Computed properties of Na2NiGeO4 (P-3m1)

The starting structure is that of AgCoO2 (P6_3/mmc), with Ag replaced by Na and Co replaced by equal parts of Ni and Ge in one ordered arrangement.

How was it computed?
Structure relaxed by PBEsol in the program VASP. Relaxed separately: the machine-learned potential PET-OMat-S.

Computing times, on virtual CPUs of a shared server
Method | k-points | One run
PBEsol (VASP) | 14×14×3 | 3.4 min on 6 CPUs
PET-OMat-S | n/a | under 1 s on 1 CPU
One run is the wall time to compute the 8-atom cell from scratch, at fixed geometry with those k-points, plus any analysis of its bands, orbitals and charges, which differs between methods.

A machine-learned potential finds that this structure, once disturbed, distorts and gains at least 339 meV per atom. The density of states is a broadened average over interpolated bands, and can be 20% or more from the value at the Fermi level itself. PBEsol often misses the gap of magnetic compounds like this one. The spins were started parallel, and another order may lie lower.

What does the calculation predict?
Property | Method and value
Formation energy (eV/atom) | PBEsol gives −1.003
Spin moment per atom (μB) | PBEsol gives 0.11
Volume per atom (Å³) | PBEsol gives 12.65, PET-OMat-S gives 13.43
Density of states at E_F (states/eV per atom) | PBEsol gives 0.53

It has no band gap in PBEsol, and the states at the Fermi level are mainly O p and Ni d.

What is known of its stability?
At 0 K, PET-OMat-S finds it unstable, with imaginary vibration at the zone centre (down to 155i cm⁻¹).

Where are the atoms?
Trigonal, P-3m1 (No. 164), with a = 3.037 Å, c = 12.673 Å
O 2d (1/3, 2/3, 0.4286), 2d (1/3, 2/3, 0.0797)
Na 2d (1/3, 2/3, 0.2613)
Ni 1b (0, 0, 1/2)
Ge 1a (0, 0, 0)